Tetragonal Sc3Au2In from first principles

This crystal was derived from Sc3Pt2In (P4/mmm) by replacing Pt by Au.

The geometry is from r2SCAN (VASP, 450 eV cutoff) under symmetry constraints. Single-point runs followed with the hybrid HSE06 (VASP) and all-electron LDA+SOC (FLEUR). Values from PBEsol (VASP) follow a separate relaxation.

Computing times, on virtual CPUs of a shared AMD EPYC server
Method | k-points | One run
r2SCAN (VASP) | 12×12×4 | not given
PBEsol (VASP) | 12×12×4 | not given
LDA+SOC (FLEUR) | 12×12×4 | 17 min on 6 CPUs
revTPSS (VASP) | 12×12×4 | not given
r2SCAN-L (VASP) | 12×12×4 | not given
HSE06 (VASP) | 10×10×4 | not given
MN12-SX (VASP) | 10×10×4 | not given
One run is the wall time to compute the 6-atom cell from scratch, at fixed geometry with those k-points, plus any analysis of its bands, orbitals and charges, which differs between methods. HSE06 (VASP) takes its exact exchange from every second k-point along each axis. MN12-SX (VASP) takes its exact exchange from every second k-point along each axis.

HSE06 tends to make a metal's bands too wide and its moments too large, so a GGA is often nearer to measurement. The density of states is a broadened average over interpolated bands, and can be 20% or more from the value at the Fermi level itself.

The crystal is tetragonal (P4/mmm). Its primitive cell in fractional coordinates:
a, b, c = 3.418, 3.418, 10.509 Å; α, β, γ = 90°, 90°, 90°
Sc 0 0 0
Sc 0 0 0.3161
Sc 0 0 0.6839
In 0.5 0.5 0.5
Au 0.5 0.5 0.1639
Au 0.5 0.5 0.8361

At 0 K, PBEsol finds no imaginary vibration at the zone centre.

Property | Method and value
Formation energy (eV/atom) | r2SCAN gives −0.769, PBEsol gives −0.719
Volume per atom (Å³) | r2SCAN gives 20.47, PBEsol gives 19.85
Bulk modulus (GPa) | r2SCAN gives 96, PBEsol gives 98
Density of states at E_F (states/eV per atom) | r2SCAN gives 0.66, HSE06 gives 0.44, PBEsol gives 0.78, LDA+SOC gives 0.83
Shear modulus (GPa) | r2SCAN gives 37, PBEsol gives 37
Debye temperature from elasticity (K) | r2SCAN gives 251, PBEsol gives 249
Highest phonon at Γ (cm⁻¹) | PBEsol gives 236

It has no band gap in r2SCAN, and the states at the Fermi level are mainly Sc d. It has none in HSE06 or MN12-SX either.